Relaxed structures: In2TeS

Biaxial strain was applied to In2TeS in the (001) plane. Positive strain is tensile. Indices refer to the conventional cell of the ordered crystal (Fmmm). The atoms and the rest of the lattice relaxed, so that the only stress is the imposed one.

In2TeS (Fmmm), -1.6% biaxial strain in the (001) plane, relaxed in r2SCAN (VASP):
{"group": "Fmmm", "cell": {"a": 6.873, "b": 11.564, "c": 11.905}, "sites": [["In", "8f", 0.25, 0.25, 0.25], ["In", "8g", 0.2346, 0, 0], ["S", "8i", 0, 0, 0.1609], ["Te", "8h", 0, 0.1837, 0.5]]}

In2TeS (Fmmm), -1.6% biaxial strain in the (001) plane, relaxed in PBEsol (GPAW):
{"group": "Fmmm", "cell": {"a": 6.753, "b": 11.12, "c": 11.588}, "sites": [["In", "8f", 0.25, 0.25, 0.25], ["In", "8g", 0.2349, 0, 0], ["S", "8i", 0, 0, 0.1673], ["Te", "8h", 0, 0.1914, 0.5]]}

In2TeS (Fmmm), -0.8% biaxial strain in the (001) plane, relaxed in r2SCAN (VASP):
{"group": "Fmmm", "cell": {"a": 6.929, "b": 11.658, "c": 11.837}, "sites": [["In", "8f", 0.25, 0.25, 0.25], ["In", "8g", 0.2344, 0, 0], ["S", "8i", 0, 0, 0.161], ["Te", "8h", 0, 0.1819, 0.5]]}

In2TeS (Fmmm), -0.8% biaxial strain in the (001) plane, relaxed in PBEsol (GPAW):
{"group": "Fmmm", "cell": {"a": 6.808, "b": 11.211, "c": 11.522}, "sites": [["In", "8f", 0.25, 0.25, 0.25], ["In", "8g", 0.2348, 0, 0], ["S", "8i", 0, 0, 0.1674], ["Te", "8h", 0, 0.1897, 0.5]]}

In2TeS (Fmmm), +0.8% biaxial strain in the (001) plane, relaxed in r2SCAN (VASP):
{"group": "Fmmm", "cell": {"a": 7.04, "b": 11.702, "c": 11.847}, "sites": [["In", "8f", 0.25, 0.25, 0.25], ["In", "8g", 0.2338, 0, 0], ["S", "8h", 0, 0.1614, 0], ["Te", "8i", 0, 0, 0.3216]]}

In2TeS (Fmmm), +0.8% biaxial strain in the (001) plane, relaxed in PBEsol (GPAW):
{"group": "Fmmm", "cell": {"a": 6.918, "b": 11.382, "c": 11.391}, "sites": [["In", "8f", 0.25, 0.25, 0.25], ["In", "8g", 0.2344, 0, 0], ["S", "8h", 0, 0.1678, 0], ["Te", "8i", 0, 0, 0.3138]]}

In2TeS (Fmmm), +1.6% biaxial strain in the (001) plane, relaxed in r2SCAN (VASP):
{"group": "Fmmm", "cell": {"a": 7.096, "b": 11.632, "c": 11.941}, "sites": [["In", "8f", 0.25, 0.25, 0.25], ["In", "8g", 0.2334, 0, 0], ["S", "8h", 0, 0.1616, 0], ["Te", "8i", 0, 0, 0.3234]]}

In2TeS (Fmmm), +1.6% biaxial strain in the (001) plane, relaxed in PBEsol (GPAW):
{"group": "Fmmm", "cell": {"a": 6.973, "b": 11.303, "c": 11.482}, "sites": [["In", "8f", 0.25, 0.25, 0.25], ["In", "8g", 0.2342, 0, 0], ["S", "8h", 0, 0.1681, 0], ["Te", "8i", 0, 0, 0.3156]]}

In2TeS (Fmmm), +1.6% biaxial strain in the (001) plane, other dimensions held, relaxed in r2SCAN (VASP):
{"group": "Fmmm", "cell": {"a": 7.096, "b": 11.767, "c": 11.941}, "sites": [["In", "8f", 0.25, 0.25, 0.25], ["In", "8g", 0.2335, 0, 0], ["S", "8h", 0, 0.1599, 0], ["Te", "8i", 0, 0, 0.3232]]}

In2TeS (Fmmm), +1.6% biaxial strain in the (001) plane, other dimensions held, relaxed in PBEsol (GPAW):
{"group": "Fmmm", "cell": {"a": 6.973, "b": 11.457, "c": 11.482}, "sites": [["In", "8f", 0.25, 0.25, 0.25], ["In", "8g", 0.2342, 0, 0], ["S", "8h", 0, 0.166, 0], ["Te", "8i", 0, 0, 0.3155]]}
